Computed properties of Ti3PtO (I4/mcm)

The starting structure is a calculated one, made by putting other elements into a structure from the Materials Project or the Crystallography Open Database and relaxing it with the learned potential PET-OMat.

How was it computed?
Structure relaxed by r2SCAN in our DFT code. Relaxed separately: PBEsol (our DFT code), the machine-learned potential SevenNet-l3i5 and the hybrid HSE06 (our DFT code).

Computing times, on virtual CPUs of a shared Intel Xeon server
Method | k-points | One run
r2SCAN (our DFT code) | 7×7×7 | 72 s on 1 CPU
r2SCAN (VASP) | 7×7×7 | not given
PBEsol (our DFT code) | 7×7×7 | 37 s on 1 CPU
r2SCAN+rVV10 (our DFT code) | 7×7×7 | 45 s on 1 CPU
HSE06 (our DFT code) | 7×7×7 | 77 s on 8 CPUs
SevenNet-l3i5 | n/a | under 1 s on 1 CPU
PBEsol+DMFT (w2dynamics) | 8×8×8 | not given
One run is the wall time to compute the 10-atom cell from scratch, at fixed geometry with those k-points, plus any analysis of its bands, orbitals and charges, which differs between methods. DMFT's k-points and times are for primitive cells, which can have fewer atoms, and one run covers its bands and all the iterations of its loop.

HSE06 tends to make a metal's bands too wide and its moments too large, so a GGA is often nearer to measurement. The density of states is a broadened average over interpolated bands, and can be 20% or more from the value at the Fermi level itself. The k-mesh alone can make changes of about 3% in the density of states, so its trend here is hardly resolved.

Where are the atoms?
data_Ti3PtO
_symmetry_space_group_name_H-M 'I4/mcm'
_symmetry_Int_Tables_number 140
_cell_length_a 5.672
_cell_length_b 5.672
_cell_length_c 8.427
_cell_angle_alpha 90
_cell_angle_beta 90
_cell_angle_gamma 90
loop_
_atom_site_label
_atom_site_fract_x
_atom_site_fract_y
_atom_site_fract_z
O1 0 0 0
Ti1 0 0 0.25
Ti2 0.2938 0.2062 0
Pt1 0 0.5 0.25

What does the calculation predict?
Formation energy (eV/atom): r2SCAN gives −1.641, PBEsol gives −1.592, SevenNet-l3i5 gives −1.452, HSE06 gives −1.589
Bulk modulus (GPa): PBEsol gives 205
Density of states within 0.4 eV of E_F (states/eV per atom): r2SCAN gives 0.90, PBEsol gives 0.95, HSE06 gives 0.68
Shear modulus (GPa): PBEsol gives 27

What is known of its stability?
At 0 K, PBEsol finds no imaginary vibration at the zone centre, though HSE06 finds it unstable against strain.